SrPdSn (P-62m)

SrPdSn was derived from SrPdIn (P-62m) by replacing In by Ga, then replacing Ga by Sn.

How was it computed?
Our DFT code relaxed the cell in r2SCAN, with our DFT code's soft PAW datasets, plane waves to 500 eV, Gaussian smearing of 0.1 eV. A copy was also relaxed with the hybrid HSE06 (our DFT code), PBEsol (our DFT code) and the machine-learned potential PET-OMAD-S.

Computing times, on virtual CPUs of a shared AMD EPYC server
Method | k-points | One run
r2SCAN (our DFT code) | 5×5×7 | 63 s on 1 CPU
r2SCAN (VASP) | 5×5×7 | not given
PBEsol (our DFT code) | 5×5×7 | 33 s on 1 CPU
r2SCAN+SOC (our DFT code) | 5×5×7 | 59 s on 2 CPUs
mBEEF (VASP) | 5×5×7 | not given
HSE06 (our DFT code) | 5×5×7 | 58 s on 6 CPUs
PET-OMAD-S | n/a | under 1 s on 1 CPU
One run is the wall time to compute the 9-atom cell from scratch, at fixed geometry with those k-points, plus any analysis of its bands, orbitals and charges, which differs between methods.

HSE06 tends to make a metal's bands too wide and its moments too large, so a GGA is often nearer to measurement. The density of states is a broadened average over interpolated bands, and can be 20% or more from the value at the Fermi level itself.

Where are the atoms?
The crystal is hexagonal (P-62m). Its primitive cell in extended XYZ format, in Å:
9
Lattice="7.6342 0 0 -3.8171 6.6114 0 0 0 4.371" pbc="T T T"
Sr -2.238 3.876 0
Sr 4.476 0 0
Sr 1.579 2.735 0
Pd 0 0 0
Pd 3.817 2.204 2.185
Pd 0 4.408 2.185
Sn -0.93 1.61 2.185
Sn 1.859 0 2.185
Sn 2.887 5.001 2.185

What is known of its stability?
At 0 K, PET-OMAD-S finds no imaginary vibration in a supercell of 18 atoms.

What does the calculation predict?
Method | Formation energy (eV/atom) | Volume per atom (Å³) | Bulk modulus (GPa) | Density of states within 0.4 eV of E_F (states/eV per atom)
r2SCAN | −0.757 | 24.51 | n/a | 0.44
HSE06 | −0.812 | 24.59 | n/a | 0.37
PBEsol | −0.745 | 23.70 | n/a | 0.49
PET-OMAD-S | −0.748 | 23.64 | 64 | n/a

It has no band gap in r2SCAN. It has none in HSE06 either.

What has been measured?
A sample of this composition has been made, with a cell that fits Pnma (quoted by Heletta et al., 2025).